Relaxed structures: PbSnSSe

A uniaxial stress strained PbSnSSe along [100]. Positive strain is tensile. Indices refer to the conventional cell of the ordered crystal (P2/m). On the tetragonal axes of the simpler crystal in which Sn and Pb aren't told apart, [100] is of the type <101>. The atoms and the rest of the lattice relaxed, so that the only stress is the imposed one.

PbSnSSe (P2/m), relaxed in optB88-vdW (VASP):
{"group": "P2/m", "cell": {"a": 7.388, "b": 4.263, "c": 7.389, "beta": 109.46}, "sites": [["Pb", "1a", 0, 0, 0], ["Pb", "1e", 0.5, 0.5, 0], ["S", "2n", 0.2521, 0.5, 0.2572], ["Se", "2m", 0.2473, 0, 0.7426], ["Sn", "1f", 0, 0.5, 0.5], ["Sn", "1g", 0.5, 0, 0.5]]}

PbSnSSe (P2/m), relaxed in GAM (VASP):
{"group": "P2/m", "cell": {"a": 7.586, "b": 4.38, "c": 7.587, "beta": 109.47}, "sites": [["Pb", "1a", 0, 0, 0], ["Pb", "1f", 0, 0.5, 0.5], ["S", "2n", 0.2555, 0.5, 0.2519], ["Se", "2m", 0.2567, 0, 0.7523], ["Sn", "1e", 0.5, 0.5, 0], ["Sn", "1g", 0.5, 0, 0.5]]}

PbSnSSe (P2/m), relaxed in LDA (SIESTA):
{"group": "P2/m", "cell": {"a": 7.236, "b": 4.179, "c": 7.243, "beta": 109.42}, "sites": [["Pb", "1a", 0, 0, 0], ["Pb", "1e", 0.5, 0.5, 0], ["S", "2n", 0.2528, 0.5, 0.2583], ["Se", "2m", 0.2473, 0, 0.7422], ["Sn", "1f", 0, 0.5, 0.5], ["Sn", "1g", 0.5, 0, 0.5]]}

PbSnSSe (P2/m), -0.5% uniaxial strain along [100], relaxed in r2SCAN (our DFT code):
{"group": "P2/m", "cell": {"a": 7.311, "b": 4.246, "c": 7.37, "beta": 109.49}, "sites": [["Pb", "1a", 0, 0, 0], ["Pb", "1e", 0.5, 0.5, 0], ["S", "2n", 0.2524, 0.5, 0.2584], ["Se", "2m", 0.247, 0, 0.7418], ["Sn", "1f", 0, 0.5, 0.5], ["Sn", "1g", 0.5, 0, 0.5]]}

PbSnSSe (P2/m), -0.5% uniaxial strain along [100], relaxed in PBEsol (our DFT code):
{"group": "P2/m", "cell": {"a": 7.216, "b": 4.191, "c": 7.278, "beta": 109.43}, "sites": [["Pb", "1a", 0, 0, 0], ["Pb", "1e", 0.5, 0.5, 0], ["S", "2n", 0.2528, 0.5, 0.2589], ["Se", "2m", 0.2471, 0, 0.7415], ["Sn", "1f", 0, 0.5, 0.5], ["Sn", "1g", 0.5, 0, 0.5]]}

PbSnSSe (P2/m), -0.5% uniaxial strain along [100], relaxed in GAM (VASP):
{"group": "P2/m", "cell": {"a": 7.548, "b": 4.383, "c": 7.599, "beta": 109.41}, "sites": [["Pb", "1a", 0, 0, 0], ["Pb", "1e", 0.5, 0.5, 0], ["S", "2n", 0.2518, 0.5, 0.2556], ["Se", "2m", 0.2478, 0, 0.7433], ["Sn", "1f", 0, 0.5, 0.5], ["Sn", "1g", 0.5, 0, 0.5]]}

PbSnSSe (P2/m), -0.5% uniaxial strain along [100], relaxed in r2SCAN+rVV10 (our DFT code):
{"group": "P2/m", "cell": {"a": 7.272, "b": 4.221, "c": 7.333, "beta": 109.47}, "sites": [["Pb", "1a", 0, 0, 0], ["Pb", "1e", 0.5, 0.5, 0], ["S", "2n", 0.2524, 0.5, 0.2585], ["Se", "2m", 0.247, 0, 0.7417], ["Sn", "1f", 0, 0.5, 0.5], ["Sn", "1g", 0.5, 0, 0.5]]}

PbSnSSe (P2/m), -0.5% uniaxial strain along [100], relaxed in HSE06 (our DFT code):
{"group": "P2/m", "cell": {"a": 7.321, "b": 4.251, "c": 7.376, "beta": 109.35}, "sites": [["Pb", "1a", 0, 0, 0], ["Pb", "1e", 0.5, 0.5, 0], ["S", "2n", 0.2526, 0.5, 0.2578], ["Se", "2m", 0.2476, 0, 0.7422], ["Sn", "1f", 0, 0.5, 0.5], ["Sn", "1g", 0.5, 0, 0.5]]}

PbSnSSe (P2/m), -0.5% uniaxial strain along [100], relaxed in LDA (SIESTA):
{"group": "P2/m", "cell": {"a": 7.199, "b": 4.184, "c": 7.26, "beta": 109.44}, "sites": [["Pb", "1a", 0, 0, 0], ["Pb", "1e", 0.5, 0.5, 0], ["S", "2n", 0.2528, 0.5, 0.2583], ["Se", "2m", 0.2473, 0, 0.7422], ["Sn", "1f", 0, 0.5, 0.5], ["Sn", "1g", 0.5, 0, 0.5]]}

PbSnSSe (P2/m), -1% uniaxial strain along [100], relaxed in r2SCAN (our DFT code):
{"group": "P2/m", "cell": {"a": 7.275, "b": 4.25, "c": 7.388, "beta": 109.49}, "sites": [["Pb", "1a", 0, 0, 0], ["Pb", "1e", 0.5, 0.5, 0], ["S", "2n", 0.2524, 0.5, 0.2584], ["Se", "2m", 0.247, 0, 0.7418], ["Sn", "1f", 0, 0.5, 0.5], ["Sn", "1g", 0.5, 0, 0.5]]}

PbSnSSe (P2/m), -1% uniaxial strain along [100], relaxed in PBEsol (our DFT code):
{"group": "P2/m", "cell": {"a": 7.18, "b": 4.196, "c": 7.294, "beta": 109.45}, "sites": [["Pb", "1a", 0, 0, 0], ["Pb", "1e", 0.5, 0.5, 0], ["S", "2n", 0.2528, 0.5, 0.2589], ["Se", "2m", 0.2472, 0, 0.7415], ["Sn", "1f", 0, 0.5, 0.5], ["Sn", "1g", 0.5, 0, 0.5]]}

PbSnSSe (P2/m), -1% uniaxial strain along [100], relaxed in GAM (VASP):
{"group": "P2/m", "cell": {"a": 7.51, "b": 4.389, "c": 7.608, "beta": 109.4}, "sites": [["Pb", "1a", 0, 0, 0], ["Pb", "1e", 0.5, 0.5, 0], ["S", "2n", 0.2518, 0.5, 0.2556], ["Se", "2m", 0.2478, 0, 0.7432], ["Sn", "1f", 0, 0.5, 0.5], ["Sn", "1g", 0.5, 0, 0.5]]}

PbSnSSe (P2/m), -1% uniaxial strain along [100], relaxed in r2SCAN+rVV10 (our DFT code):
{"group": "P2/m", "cell": {"a": 7.236, "b": 4.225, "c": 7.352, "beta": 109.48}, "sites": [["Pb", "1a", 0, 0, 0], ["Pb", "1e", 0.5, 0.5, 0], ["S", "2n", 0.2524, 0.5, 0.2586], ["Se", "2m", 0.247, 0, 0.7417], ["Sn", "1f", 0, 0.5, 0.5], ["Sn", "1g", 0.5, 0, 0.5]]}

PbSnSSe (P2/m), -1% uniaxial strain along [100], relaxed in HSE06 (our DFT code):
{"group": "P2/m", "cell": {"a": 7.284, "b": 4.257, "c": 7.379, "beta": 109.21}, "sites": [["Pb", "1a", 0, 0, 0], ["Pb", "1e", 0.5, 0.5, 0], ["S", "2n", 0.2528, 0.5, 0.2576], ["Se", "2m", 0.248, 0, 0.7425], ["Sn", "1f", 0, 0.5, 0.5], ["Sn", "1g", 0.5, 0, 0.5]]}

PbSnSSe (P2/m), -1% uniaxial strain along [100], relaxed in LDA (SIESTA):
{"group": "P2/m", "cell": {"a": 7.163, "b": 4.189, "c": 7.277, "beta": 109.46}, "sites": [["Pb", "1a", 0, 0, 0], ["Pb", "1e", 0.5, 0.5, 0], ["S", "2n", 0.2528, 0.5, 0.2584], ["Se", "2m", 0.2474, 0, 0.7422], ["Sn", "1f", 0, 0.5, 0.5], ["Sn", "1g", 0.5, 0, 0.5]]}

PbSnSSe (P2/m), -1.5% uniaxial strain along [100], relaxed in r2SCAN (our DFT code):
{"group": "P2/m", "cell": {"a": 7.238, "b": 4.254, "c": 7.405, "beta": 109.5}, "sites": [["Pb", "1a", 0, 0, 0], ["Pb", "1e", 0.5, 0.5, 0], ["S", "2n", 0.2523, 0.5, 0.2584], ["Se", "2m", 0.2471, 0, 0.7418], ["Sn", "1f", 0, 0.5, 0.5], ["Sn", "1g", 0.5, 0, 0.5]]}

PbSnSSe (P2/m), -1.5% uniaxial strain along [100], relaxed in PBEsol (our DFT code):
{"group": "P2/m", "cell": {"a": 7.144, "b": 4.201, "c": 7.31, "beta": 109.47}, "sites": [["Pb", "1a", 0, 0, 0], ["Pb", "1e", 0.5, 0.5, 0], ["S", "2n", 0.2528, 0.5, 0.2589], ["Se", "2m", 0.2472, 0, 0.7415], ["Sn", "1f", 0, 0.5, 0.5], ["Sn", "1g", 0.5, 0, 0.5]]}

PbSnSSe (P2/m), -1.5% uniaxial strain along [100], relaxed in optB88-vdW (VASP):
{"group": "P2/m", "cell": {"a": 7.277, "b": 4.275, "c": 7.445, "beta": 109.49}, "sites": [["Pb", "1a", 0, 0, 0], ["Pb", "1e", 0.5, 0.5, 0], ["S", "2n", 0.2521, 0.5, 0.2573], ["Se", "2m", 0.2474, 0, 0.7426], ["Sn", "1f", 0, 0.5, 0.5], ["Sn", "1g", 0.5, 0, 0.5]]}

PbSnSSe (P2/m), -1.5% uniaxial strain along [100], relaxed in GAM (VASP):
{"group": "P2/m", "cell": {"a": 7.472, "b": 4.394, "c": 7.62, "beta": 109.37}, "sites": [["Pb", "1a", 0, 0, 0], ["Pb", "1e", 0.5, 0.5, 0], ["S", "2n", 0.2517, 0.5, 0.2557], ["Se", "2m", 0.2479, 0, 0.7432], ["Sn", "1f", 0, 0.5, 0.5], ["Sn", "1g", 0.5, 0, 0.5]]}

PbSnSSe (P2/m), -1.5% uniaxial strain along [100], relaxed in r2SCAN+rVV10 (our DFT code):
{"group": "P2/m", "cell": {"a": 7.199, "b": 4.23, "c": 7.369, "beta": 109.5}, "sites": [["Pb", "1a", 0, 0, 0], ["Pb", "1e", 0.5, 0.5, 0], ["S", "2n", 0.2524, 0.5, 0.2586], ["Se", "2m", 0.247, 0, 0.7417], ["Sn", "1f", 0, 0.5, 0.5], ["Sn", "1g", 0.5, 0, 0.5]]}

PbSnSSe (P2/m), -1.5% uniaxial strain along [100], relaxed in HSE06 (our DFT code):
{"group": "P2/m", "cell": {"a": 7.247, "b": 4.271, "c": 7.375, "beta": 109.7}, "sites": [["Pb", "1a", 0, 0, 0], ["Pb", "1e", 0.5, 0.5, 0], ["S", "2n", 0.2521, 0.5, 0.2579], ["Se", "2m", 0.2471, 0, 0.7421], ["Sn", "1f", 0, 0.5, 0.5], ["Sn", "1g", 0.5, 0, 0.5]]}

PbSnSSe (P2/m), -1.5% uniaxial strain along [100], relaxed in LDA (SIESTA):
{"group": "P2/m", "cell": {"a": 7.127, "b": 4.194, "c": 7.294, "beta": 109.49}, "sites": [["Pb", "1a", 0, 0, 0], ["Pb", "1e", 0.5, 0.5, 0], ["S", "2n", 0.2527, 0.5, 0.2584], ["Se", "2m", 0.2474, 0, 0.7422], ["Sn", "1f", 0, 0.5, 0.5], ["Sn", "1g", 0.5, 0, 0.5]]}

PbSnSSe (P2/m), -1.5% uniaxial strain along [100], other dimensions held, relaxed in r2SCAN (our DFT code):
{"group": "P2/m", "cell": {"a": 7.238, "b": 4.241, "c": 7.339, "beta": 109.19}, "sites": [["Pb", "1a", 0, 0, 0], ["Pb", "1e", 0.5, 0.5, 0], ["S", "2n", 0.2524, 0.5, 0.2586], ["Se", "2m", 0.247, 0, 0.7416], ["Sn", "1f", 0, 0.5, 0.5], ["Sn", "1g", 0.5, 0, 0.5]]}

PbSnSSe (P2/m), -1.5% uniaxial strain along [100], other dimensions held, relaxed in PBEsol (our DFT code):
{"group": "P2/m", "cell": {"a": 7.144, "b": 4.186, "c": 7.25, "beta": 109.15}, "sites": [["Pb", "1a", 0, 0, 0], ["Pb", "1e", 0.5, 0.5, 0], ["S", "2n", 0.2528, 0.5, 0.259], ["Se", "2m", 0.2471, 0, 0.7414], ["Sn", "1f", 0, 0.5, 0.5], ["Sn", "1g", 0.5, 0, 0.5]]}

PbSnSSe (P2/m), -1.5% uniaxial strain along [100], other dimensions held, relaxed in GAM (VASP):
{"group": "P2/m", "cell": {"a": 7.472, "b": 4.38, "c": 7.575, "beta": 109.2}, "sites": [["Pb", "1a", 0, 0, 0], ["Pb", "1e", 0.5, 0.5, 0], ["S", "2n", 0.2517, 0.5, 0.2558], ["Se", "2m", 0.2478, 0, 0.7432], ["Sn", "1f", 0, 0.5, 0.5], ["Sn", "1g", 0.5, 0, 0.5]]}

PbSnSSe (P2/m), -1.5% uniaxial strain along [100], other dimensions held, relaxed in r2SCAN+rVV10 (our DFT code):
{"group": "P2/m", "cell": {"a": 7.199, "b": 4.217, "c": 7.299, "beta": 109.19}, "sites": [["Pb", "1a", 0, 0, 0], ["Pb", "1e", 0.5, 0.5, 0], ["S", "2n", 0.2525, 0.5, 0.2587], ["Se", "2m", 0.247, 0, 0.7415], ["Sn", "1f", 0, 0.5, 0.5], ["Sn", "1g", 0.5, 0, 0.5]]}

PbSnSSe (P2/m), -1.5% uniaxial strain along [100], other dimensions held, relaxed in HSE06 (our DFT code):
{"group": "P2/m", "cell": {"a": 7.247, "b": 4.248, "c": 7.351, "beta": 109.14}, "sites": [["Pb", "1a", 0, 0, 0], ["Pb", "1e", 0.5, 0.5, 0], ["S", "2n", 0.2522, 0.5, 0.2578], ["Se", "2m", 0.247, 0, 0.7419], ["Sn", "1f", 0, 0.5, 0.5], ["Sn", "1g", 0.5, 0, 0.5]]}

PbSnSSe (P2/m), -1.5% uniaxial strain along [100], other dimensions held, relaxed in LDA (SIESTA):
{"group": "P2/m", "cell": {"a": 7.127, "b": 4.179, "c": 7.232, "beta": 109.15}, "sites": [["Pb", "1a", 0, 0, 0], ["Pb", "1e", 0.5, 0.5, 0], ["S", "2n", 0.2528, 0.5, 0.2586], ["Se", "2m", 0.2473, 0, 0.742], ["Sn", "1f", 0, 0.5, 0.5], ["Sn", "1g", 0.5, 0, 0.5]]}
